Relaxed structures: LaZn2

Biaxial strain was applied to LaZn2 in the (010) plane. Positive strain is tensile. The atoms and the rest of the lattice relaxed, so that the only stress is the imposed one.

LaZn2 (Imma), relaxed in PBEsol (Quantum ESPRESSO):
{"group": "Imma", "cell": {"a": 4.605, "b": 7.523, "c": 7.283}, "sites": [["La", "4e", 0, 0.25, 0.5511], ["Zn", "8h", 0, 0.067, 0.1631]]}

LaZn2 (Imma), relaxed in AM05 (VASP):
{"group": "Imma", "cell": {"a": 4.622, "b": 7.542, "c": 7.295}, "sites": [["La", "4e", 0, 0.25, 0.5512], ["Zn", "8h", 0, 0.0676, 0.1629]]}

LaZn2 (Imma), -1.5% biaxial strain in the (010) plane, relaxed in PBEsol (Quantum ESPRESSO):
{"group": "Imma", "cell": {"a": 4.536, "b": 7.614, "c": 7.174}, "sites": [["La", "4e", 0, 0.25, 0.5589], ["Zn", "8h", 0, 0.0699, 0.1626]]}

LaZn2 (Imma), -0.75% biaxial strain in the (010) plane, relaxed in PBEsol (Quantum ESPRESSO):
{"group": "Imma", "cell": {"a": 4.57, "b": 7.573, "c": 7.228}, "sites": [["La", "4e", 0, 0.25, 0.5546], ["Zn", "8h", 0, 0.0683, 0.1629]]}

LaZn2 (Imma), +0.75% biaxial strain in the (010) plane, relaxed in PBEsol (Quantum ESPRESSO):
{"group": "Imma", "cell": {"a": 4.639, "b": 7.473, "c": 7.338}, "sites": [["La", "4e", 0, 0.25, 0.5478], ["Zn", "8h", 0, 0.0658, 0.1631]]}

LaZn2 (Imma), +1.5% biaxial strain in the (010) plane, relaxed in PBEsol (Quantum ESPRESSO):
{"group": "Imma", "cell": {"a": 4.674, "b": 7.421, "c": 7.392}, "sites": [["La", "4e", 0, 0.25, 0.5446], ["Zn", "8h", 0, 0.0646, 0.1632]]}

LaZn2 (Imma), +1.5% biaxial strain in the (010) plane, relaxed in AM05 (VASP):
{"group": "Imma", "cell": {"a": 4.691, "b": 7.448, "c": 7.405}, "sites": [["La", "4e", 0, 0.25, 0.5446], ["Zn", "8h", 0, 0.065, 0.1631]]}

LaZn2 (Imma), +1.5% biaxial strain in the (010) plane, other dimensions held, relaxed in PBEsol (Quantum ESPRESSO):
{"group": "Imma", "cell": {"a": 4.674, "b": 7.523, "c": 7.392}, "sites": [["La", "4e", 0, 0.25, 0.5451], ["Zn", "8h", 0, 0.0647, 0.1633]]}
